Relaxed structures: Mg2Cd2S3Te

In Mg2Cd2S3Te, one Te atom in 4 was replaced by P, Se or Sb. All runs used one cell of 32 atoms, in which the atoms and the lattice relaxed.

Mg2Cd2S3Te (P3m1), relaxed in r2SCAN (our DFT code):
{"group": "P3m1", "cell": {"a": 4.218, "c": 13.68}, "sites": [["Cd", "1a", 0, 0, 0.7692], ["Cd", "1c", "2/3", "1/3", 0.012], ["Mg", "1a", 0, 0, 0.2459], ["Mg", "1c", "2/3", "1/3", 0.4707], ["S", "1a", 0, 0, 0.4251], ["S", "1a", 0, 0, 0.9552], ["S", "1c", "2/3", "1/3", 0.1995], ["Te", "1c", "2/3", "1/3", 0.6765]]}

Mg2Cd2S3Te (P3m1), relaxed in PBEsol (our DFT code):
{"group": "P3m1", "cell": {"a": 4.2, "c": 13.533}, "sites": [["Cd", "1b", "1/3", "2/3", 0.7696], ["Cd", "1c", "2/3", "1/3", 0.0113], ["Mg", "1b", "1/3", "2/3", 0.2447], ["Mg", "1c", "2/3", "1/3", 0.4702], ["S", "1b", "1/3", "2/3", 0.4256], ["S", "1b", "1/3", "2/3", 0.9559], ["S", "1c", "2/3", "1/3", 0.1992], ["Te", "1c", "2/3", "1/3", 0.6776]]}

Mg2Cd2S3Te (P3m1), relaxed in BEEF-vdW (VASP):
{"group": "P3m1", "cell": {"a": 4.258, "c": 13.9}, "sites": [["Cd", "1a", 0, 0, 0.7683], ["Cd", "1c", "2/3", "1/3", 0.0136], ["Mg", "1a", 0, 0, 0.2473], ["Mg", "1c", "2/3", "1/3", 0.4699], ["S", "1a", 0, 0, 0.4248], ["S", "1a", 0, 0, 0.9546], ["S", "1c", "2/3", "1/3", 0.2012], ["Te", "1c", "2/3", "1/3", 0.6743]]}

Mg2Cd2S3Te (P3m1), relaxed in r2SCAN+rVV10 (our DFT code):
{"group": "P3m1", "cell": {"a": 4.2, "c": 13.624}, "sites": [["Cd", "1a", 0, 0, 0.7695], ["Cd", "1c", "2/3", "1/3", 0.0118], ["Mg", "1a", 0, 0, 0.2457], ["Mg", "1c", "2/3", "1/3", 0.4707], ["S", "1a", 0, 0, 0.4253], ["S", "1a", 0, 0, 0.9553], ["S", "1c", "2/3", "1/3", 0.1995], ["Te", "1c", "2/3", "1/3", 0.6764]]}

Mg2Cd2S3Te (P3m1), relaxed in HISS (our DFT code):
{"group": "P3m1", "cell": {"a": 4.205, "c": 13.625}, "sites": [["Cd", "1a", 0, 0, 0.7691], ["Cd", "1c", "2/3", "1/3", 0.0116], ["Mg", "1a", 0, 0, 0.2458], ["Mg", "1c", "2/3", "1/3", 0.471], ["S", "1a", 0, 0, 0.4251], ["S", "1a", 0, 0, 0.9551], ["S", "1c", "2/3", "1/3", 0.1989], ["Te", "1c", "2/3", "1/3", 0.6774]]}

P substituting for Te in Mg2Cd2S3Te (P3m1), 1 in 4, spin-polarized, relaxed in r2SCAN (our DFT code):
{"group": "P3m1", "cell": {"a": 8.324, "c": 13.71}, "sites": [["Cd", "1a", 0, 0, 0.0142], ["Cd", "1c", "2/3", "1/3", 0.7692], ["Cd", "3d", 0.0027, 0.5014, 0.0108], ["Cd", "3d", 0.1492, 0.2984, 0.7649], ["Mg", "1a", 0, 0, 0.4886], ["Mg", "1c", "2/3", "1/3", 0.2452], ["Mg", "3d", 0.0002, 0.5001, 0.4714], ["Mg", "3d", 0.1661, 0.3322, 0.2485], ["P", "1a", 0, 0, 0.6749], ["S", "1a", 0, 0, 0.1993], ["S", "1c", "2/3", "1/3", 0.4242], ["S", "1c", "2/3", "1/3", 0.9535], ["S", "3d", 0.0013, 0.5006, 0.1981], ["S", "3d", 0.1654, 0.3307, 0.4274], ["S", "3d", 0.1657, 0.3314, 0.9503], ["Te", "3d", 0.0063, 0.5032, 0.6775]]}

P substituting for Te in Mg2Cd2S3Te (P3m1), 1 in 4, spin-polarized, relaxed in PBEsol (our DFT code):
{"group": "P3m1", "cell": {"a": 8.282, "c": 13.591}, "sites": [["Cd", "1a", 0, 0, 0.0136], ["Cd", "1c", "2/3", "1/3", 0.7684], ["Cd", "3d", 0.0022, 0.5011, 0.0102], ["Cd", "3d", 0.1492, 0.2984, 0.7659], ["Mg", "1a", 0, 0, 0.4894], ["Mg", "1c", "2/3", "1/3", 0.2442], ["Mg", "3d", 0.0004, 0.5002, 0.4712], ["Mg", "3d", 0.1661, 0.3321, 0.2476], ["P", "1a", 0, 0, 0.6765], ["S", "1a", 0, 0, 0.1985], ["S", "1c", "2/3", "1/3", 0.4245], ["S", "1c", "2/3", "1/3", 0.9531], ["S", "3d", 0.0012, 0.5006, 0.1973], ["S", "3d", 0.1651, 0.3302, 0.4276], ["S", "3d", 0.1657, 0.3315, 0.9509], ["Te", "3d", 0.0078, 0.5039, 0.6786]]}

P substituting for Te in Mg2Cd2S3Te (P3m1), 1 in 4, spin-polarized, relaxed in BEEF-vdW (VASP):
{"group": "P3m1", "cell": {"a": 8.406, "c": 13.909}, "sites": [["Cd", "1a", 0, 0, 0.0156], ["Cd", "1c", "2/3", "1/3", 0.768], ["Cd", "3d", 0.0024, 0.5012, 0.0124], ["Cd", "3d", 0.1488, 0.2977, 0.7643], ["Mg", "1a", 0, 0, 0.4881], ["Mg", "1c", "2/3", "1/3", 0.247], ["Mg", "3d", 0.0005, 0.5002, 0.4703], ["Mg", "3d", 0.166, 0.332, 0.2494], ["P", "1a", 0, 0, 0.6729], ["S", "1a", 0, 0, 0.201], ["S", "1c", "2/3", "1/3", 0.4245], ["S", "1c", "2/3", "1/3", 0.9529], ["S", "3d", 0.001, 0.5005, 0.2001], ["S", "3d", 0.1653, 0.3307, 0.427], ["S", "3d", 0.1657, 0.3314, 0.9502], ["Te", "3d", 0.0071, 0.5035, 0.6752]]}

P substituting for Te in Mg2Cd2S3Te (P3m1), 1 in 4, spin-polarized, relaxed in r2SCAN+rVV10 (our DFT code):
{"group": "P3m1", "cell": {"a": 8.288, "c": 13.662}, "sites": [["Cd", "1a", 0, 0, 0.0143], ["Cd", "1c", "2/3", "1/3", 0.7693], ["Cd", "3d", 0.0027, 0.5014, 0.0107], ["Cd", "3d", 0.1489, 0.2979, 0.7653], ["Mg", "1a", 0, 0, 0.4883], ["Mg", "1c", "2/3", "1/3", 0.245], ["Mg", "3d", 0.0001, 0.5001, 0.4716], ["Mg", "3d", 0.1662, 0.3323, 0.2484], ["P", "1a", 0, 0, 0.6744], ["S", "1a", 0, 0, 0.1993], ["S", "1c", "2/3", "1/3", 0.4243], ["S", "1c", "2/3", "1/3", 0.9535], ["S", "3d", 0.0013, 0.5006, 0.1978], ["S", "3d", 0.1654, 0.3307, 0.4274], ["S", "3d", 0.1656, 0.3313, 0.9502], ["Te", "3d", 0.0067, 0.5034, 0.6776]]}

P substituting for Te in Mg2Cd2S3Te (P3m1), 1 in 4, spin-polarized, relaxed in HSE06 (VASP):
{"group": "P3m1", "cell": {"a": 8.325, "c": 13.711}, "sites": [["Cd", "1a", 0, 0, 0.0142], ["Cd", "1c", "2/3", "1/3", 0.7683], ["Cd", "3d", 0.0025, 0.5013, 0.0114], ["Cd", "3d", 0.1499, 0.2999, 0.7644], ["Mg", "1a", 0, 0, 0.4895], ["Mg", "1c", "2/3", "1/3", 0.2459], ["Mg", "3d", 0.0004, 0.5002, 0.4704], ["Mg", "3d", 0.166, 0.3319, 0.2491], ["P", "1a", 0, 0, 0.6752], ["S", "1a", 0, 0, 0.1996], ["S", "1c", "2/3", "1/3", 0.4245], ["S", "1c", "2/3", "1/3", 0.9531], ["S", "3d", 0.0012, 0.5006, 0.1989], ["S", "3d", 0.1652, 0.3305, 0.4276], ["S", "3d", 0.1658, 0.3316, 0.9503], ["Te", "3d", 0.0064, 0.5032, 0.6764]]}

Se substituting for Te in Mg2Cd2S3Te (P3m1), 1 in 4, relaxed in r2SCAN (our DFT code):
{"group": "P3m1", "cell": {"a": 8.395, "c": 13.614}, "sites": [["Cd", "1a", 0, 0, 0.0122], ["Cd", "1c", "2/3", "1/3", 0.7723], ["Cd", "3d", 0.0036, 0.5018, 0.0107], ["Cd", "3d", 0.1611, 0.3223, 0.7635], ["Mg", "1a", 0, 0, 0.4857], ["Mg", "1c", "2/3", "1/3", 0.2437], ["Mg", "3d", 0.1658, 0.3316, 0.2482], ["Mg", "3d", 0.5004, 0.0008, 0.4703], ["S", "1a", 0, 0, 0.1992], ["S", "1c", "2/3", "1/3", 0.4235], ["S", "1c", "2/3", "1/3", 0.9577], ["S", "3d", 0.002, 0.501, 0.1995], ["S", "3d", 0.165, 0.33, 0.4284], ["S", "3d", 0.1657, 0.3314, 0.951], ["Se", "1a", 0, 0, 0.6786], ["Te", "3d", 0.5009, 0.0018, 0.6761]]}

Se substituting for Te in Mg2Cd2S3Te (P3m1), 1 in 4, relaxed in PBEsol (our DFT code):
{"group": "P3m1", "cell": {"a": 8.36, "c": 13.473}, "sites": [["Cd", "1a", 0, 0, 0.0111], ["Cd", "1c", "2/3", "1/3", 0.7729], ["Cd", "3d", 0.0037, 0.5018, 0.0102], ["Cd", "3d", 0.1617, 0.3234, 0.7639], ["Mg", "1a", 0, 0, 0.4865], ["Mg", "1c", "2/3", "1/3", 0.2422], ["Mg", "3d", 0.1656, 0.3313, 0.2471], ["Mg", "3d", 0.5004, 0.0007, 0.4694], ["S", "1a", 0, 0, 0.1984], ["S", "1c", "2/3", "1/3", 0.4236], ["S", "1c", "2/3", "1/3", 0.9587], ["S", "3d", 0.0022, 0.5011, 0.1992], ["S", "3d", 0.1647, 0.3295, 0.4289], ["S", "3d", 0.1659, 0.3318, 0.9516], ["Se", "1a", 0, 0, 0.6811], ["Te", "3d", 0.5011, 0.0022, 0.6769]]}

Se substituting for Te in Mg2Cd2S3Te (P3m1), 1 in 4, relaxed in BEEF-vdW (VASP):
{"group": "P3m1", "cell": {"a": 8.476, "c": 13.83}, "sites": [["Cd", "1a", 0, 0, 0.0135], ["Cd", "1c", "2/3", "1/3", 0.7716], ["Cd", "3d", 0.0035, 0.5017, 0.0125], ["Cd", "3d", 0.1615, 0.323, 0.7628], ["Mg", "1a", 0, 0, 0.4843], ["Mg", "1c", "2/3", "1/3", 0.2457], ["Mg", "3d", 0.1657, 0.3315, 0.249], ["Mg", "3d", 0.5003, 0.0006, 0.4696], ["S", "1a", 0, 0, 0.2007], ["S", "1c", "2/3", "1/3", 0.4237], ["S", "1c", "2/3", "1/3", 0.9572], ["S", "3d", 0.0017, 0.5008, 0.2013], ["S", "3d", 0.1651, 0.3302, 0.4277], ["S", "3d", 0.1658, 0.3316, 0.9507], ["Se", "1a", 0, 0, 0.6761], ["Te", "3d", 0.501, 0.002, 0.6741]]}

Se substituting for Te in Mg2Cd2S3Te (P3m1), 1 in 4, relaxed in r2SCAN+rVV10 (our DFT code):
{"group": "P3m1", "cell": {"a": 8.36, "c": 13.56}, "sites": [["Cd", "1a", 0, 0, 0.0121], ["Cd", "1c", "2/3", "1/3", 0.7729], ["Cd", "3d", 0.0039, 0.5019, 0.0106], ["Cd", "3d", 0.1612, 0.3223, 0.7637], ["Mg", "1a", 0, 0, 0.4859], ["Mg", "1c", "2/3", "1/3", 0.2433], ["Mg", "3d", 0.1658, 0.3316, 0.2481], ["Mg", "3d", 0.5004, 0.0008, 0.4702], ["S", "1a", 0, 0, 0.1991], ["S", "1c", "2/3", "1/3", 0.4234], ["S", "1c", "2/3", "1/3", 0.9582], ["S", "3d", 0.0022, 0.5011, 0.1994], ["S", "3d", 0.1649, 0.3299, 0.4286], ["S", "3d", 0.1657, 0.3314, 0.9509], ["Se", "1a", 0, 0, 0.6786], ["Te", "3d", 0.501, 0.002, 0.676]]}

Se substituting for Te in Mg2Cd2S3Te (P3m1), 1 in 4, relaxed in HISS (our DFT code):
{"group": "P3m1", "cell": {"a": 8.372, "c": 13.556}, "sites": [["Cd", "1a", 0, 0, 0.0116], ["Cd", "1c", "2/3", "1/3", 0.7716], ["Cd", "3d", 0.0032, 0.5016, 0.0104], ["Cd", "3d", 0.1613, 0.3225, 0.7636], ["Mg", "1a", 0, 0, 0.4861], ["Mg", "1c", "2/3", "1/3", 0.2437], ["Mg", "3d", 0.1658, 0.3315, 0.248], ["Mg", "3d", 0.5004, 0.0008, 0.4705], ["S", "1a", 0, 0, 0.1985], ["S", "1c", "2/3", "1/3", 0.4236], ["S", "1c", "2/3", "1/3", 0.9572], ["S", "3d", 0.0019, 0.501, 0.1989], ["S", "3d", 0.165, 0.33, 0.4284], ["S", "3d", 0.1658, 0.3316, 0.9512], ["Se", "1a", 0, 0, 0.6801], ["Te", "3d", 0.5008, 0.0015, 0.6769]]}

Se substituting for Te in Mg2Cd2S3Te (P3m1), 1 in 4, relaxed in HSE06 (VASP):
{"group": "P3m1", "cell": {"a": 8.4, "c": 13.607}, "sites": [["Cd", "1a", 0, 0, 0.0124], ["Cd", "1c", "2/3", "1/3", 0.7712], ["Cd", "3d", 0.0033, 0.5017, 0.0112], ["Cd", "3d", 0.1615, 0.3229, 0.7628], ["Mg", "1a", 0, 0, 0.4856], ["Mg", "1c", "2/3", "1/3", 0.2445], ["Mg", "3d", 0.1658, 0.3315, 0.2487], ["Mg", "3d", 0.5003, 0.0007, 0.4698], ["S", "1a", 0, 0, 0.1998], ["S", "1c", "2/3", "1/3", 0.4239], ["S", "1c", "2/3", "1/3", 0.9572], ["S", "3d", 0.0019, 0.5009, 0.2003], ["S", "3d", 0.165, 0.33, 0.4286], ["S", "3d", 0.1658, 0.3316, 0.9509], ["Se", "1a", 0, 0, 0.6785], ["Te", "3d", 0.5009, 0.0018, 0.6754]]}

Sb substituting for Te in Mg2Cd2S3Te (P3m1), 1 in 4, spin-polarized, relaxed in r2SCAN (our DFT code):
{"group": "P3m1", "cell": {"a": 8.368, "c": 13.839}, "sites": [["Cd", "1a", 0, 0, 0.0149], ["Cd", "1c", "2/3", "1/3", 0.7651], ["Cd", "3d", 0.1586, 0.3172, 0.7735], ["Cd", "3d", 0.5014, 0.0028, 0.0128], ["Mg", "1a", 0, 0, 0.4657], ["Mg", "1c", "2/3", "1/3", 0.248], ["Mg", "3d", 0.0007, 0.5004, 0.4726], ["Mg", "3d", 0.1675, 0.3349, 0.2455], ["S", "1a", 0, 0, 0.2001], ["S", "1c", "2/3", "1/3", 0.4258], ["S", "1c", "2/3", "1/3", 0.9502], ["S", "3d", 0.1668, 0.3336, 0.9565], ["S", "3d", 0.168, 0.336, 0.4226], ["S", "3d", 0.5008, 0.0015, 0.1979], ["Sb", "1a", 0, 0, 0.6684], ["Te", "3d", 0.0071, 0.5036, 0.6777]]}

Sb substituting for Te in Mg2Cd2S3Te (P3m1), 1 in 4, spin-polarized, relaxed in PBEsol (our DFT code):
{"group": "P3m1", "cell": {"a": 8.325, "c": 13.713}, "sites": [["Cd", "1a", 0, 0, 0.0151], ["Cd", "1c", "2/3", "1/3", 0.7643], ["Cd", "3d", 0.1577, 0.3155, 0.7746], ["Cd", "3d", 0.5017, 0.0035, 0.012], ["Mg", "1a", 0, 0, 0.4638], ["Mg", "1c", "2/3", "1/3", 0.2475], ["Mg", "3d", 0.0007, 0.5003, 0.4731], ["Mg", "3d", 0.1678, 0.3355, 0.2444], ["S", "1a", 0, 0, 0.2003], ["S", "1c", "2/3", "1/3", 0.4265], ["S", "1c", "2/3", "1/3", 0.9496], ["S", "3d", 0.1666, 0.3332, 0.9573], ["S", "3d", 0.1683, 0.3366, 0.4228], ["S", "3d", 0.5009, 0.0019, 0.197], ["Sb", "1a", 0, 0, 0.6679], ["Te", "3d", 0.0089, 0.5044, 0.6793]]}

Sb substituting for Te in Mg2Cd2S3Te (P3m1), 1 in 4, spin-polarized, relaxed in BEEF-vdW (VASP):
{"group": "P3m1", "cell": {"a": 8.449, "c": 14.057}, "sites": [["Cd", "1a", 0, 0, 0.0169], ["Cd", "1c", "2/3", "1/3", 0.7628], ["Cd", "3d", 0.1582, 0.3165, 0.7734], ["Cd", "3d", 0.5018, 0.0035, 0.0144], ["Mg", "1a", 0, 0, 0.4645], ["Mg", "1c", "2/3", "1/3", 0.2491], ["Mg", "3d", 0.0006, 0.5003, 0.4713], ["Mg", "3d", 0.1676, 0.3351, 0.2468], ["S", "1a", 0, 0, 0.2022], ["S", "1c", "2/3", "1/3", 0.4253], ["S", "1c", "2/3", "1/3", 0.9492], ["S", "3d", 0.1668, 0.3336, 0.9566], ["S", "3d", 0.1679, 0.3358, 0.4224], ["S", "3d", 0.5007, 0.0015, 0.1998], ["Sb", "1a", 0, 0, 0.6665], ["Te", "3d", 0.0084, 0.5042, 0.6751]]}

Sb substituting for Te in Mg2Cd2S3Te (P3m1), 1 in 4, spin-polarized, relaxed in r2SCAN+rVV10 (our DFT code):
{"group": "P3m1", "cell": {"a": 8.33, "c": 13.788}, "sites": [["Cd", "1a", 0, 0, 0.0151], ["Cd", "1c", "2/3", "1/3", 0.7649], ["Cd", "3d", 0.158, 0.3161, 0.774], ["Cd", "3d", 0.5016, 0.0032, 0.0126], ["Mg", "1a", 0, 0, 0.4649], ["Mg", "1c", "2/3", "1/3", 0.2481], ["Mg", "3d", 0.0007, 0.5004, 0.473], ["Mg", "3d", 0.1676, 0.3352, 0.2453], ["S", "1a", 0, 0, 0.2004], ["S", "1c", "2/3", "1/3", 0.4261], ["S", "1c", "2/3", "1/3", 0.9497], ["S", "3d", 0.1667, 0.3335, 0.9566], ["S", "3d", 0.1682, 0.3363, 0.4227], ["S", "3d", 0.5009, 0.0017, 0.1977], ["Sb", "1a", 0, 0, 0.6675], ["Te", "3d", 0.0079, 0.5039, 0.6779]]}

Sb substituting for Te in Mg2Cd2S3Te (P3m1), 1 in 4, spin-polarized, relaxed in HSE06 (VASP):
{"group": "P3m1", "cell": {"a": 8.365, "c": 13.845}, "sites": [["Cd", "1a", 0, 0, 0.0152], ["Cd", "1c", "2/3", "1/3", 0.7645], ["Cd", "3d", 0.159, 0.3181, 0.7729], ["Cd", "3d", 0.5014, 0.0027, 0.0133], ["Mg", "1a", 0, 0, 0.466], ["Mg", "1c", "2/3", "1/3", 0.2487], ["Mg", "3d", 0.0008, 0.5004, 0.472], ["Mg", "3d", 0.1674, 0.3348, 0.2462], ["S", "1a", 0, 0, 0.2007], ["S", "1c", "2/3", "1/3", 0.4259], ["S", "1c", "2/3", "1/3", 0.95], ["S", "3d", 0.1668, 0.3336, 0.9562], ["S", "3d", 0.168, 0.3359, 0.4228], ["S", "3d", 0.5007, 0.0015, 0.1986], ["Sb", "1a", 0, 0, 0.6681], ["Te", "3d", 0.0071, 0.5035, 0.6769]]}
